Crystal record: Hf2CSi (R-3m)

This crystal was modelled from Ta2CSi (R-3m; itself made from TaC by substitution) by replacing Ta by Hf.

We optimised the atoms and lattice with plane-wave PBE in VASP, keeping the symmetry. For comparison we relaxed it with the machine-learned potential PET-OMAD-S.

Computing times, on virtual CPUs of a shared server
Method | k-points | One run
PBE (VASP) | 13×13×13 | 2.3 min on 1 CPU
r2SCAN+rVV10 (VASP) | 13×13×13 | 4.7 min on 2 CPUs
PET-OMAD-S | n/a | under 1 s on 1 CPU
One run is the wall time to compute the 4-atom cell from scratch, at fixed geometry with those k-points, plus any analysis of its bands, orbitals and charges, which differs between methods.

A machine-learned potential finds that this structure, once disturbed, distorts and gains at least 14 meV per atom. The density of states is a broadened average over interpolated bands, and can be 20% or more from the value at the Fermi level itself. The formation energy's elemental references include diamond-cubic C. The Fermi velocity is from interpolated bands, which at times puts it 10 to 20% too low.

Property | PBE | PET-OMAD-S
Formation energy (eV/atom) | −0.747 | −0.810
Volume per atom (Å³) | 15.63 | 15.26
Bulk modulus (GPa) | n/a | 156
Density of states at E_F (states/eV per atom) | 0.36 | n/a
Mean Fermi velocity (10⁵ m/s) | 5.8 | n/a

It has no band gap in PBE, and the states at the Fermi level are mainly Hf d.

At 0 K, PET-OMAD-S finds a vibration that is very soft or unstable.

The crystal is trigonal (R-3m). Its primitive cell in POSCAR format:
Hf2CSi
1.0
1.6483 2.8549 0
-1.6483 2.8549 0
0 -1.9033 6.6414
C Si Hf
1 1 2
Direct
0.5 0.5 0.5
0 0 0
0.2301 0.2301 0.6904
0.7699 0.7699 0.3096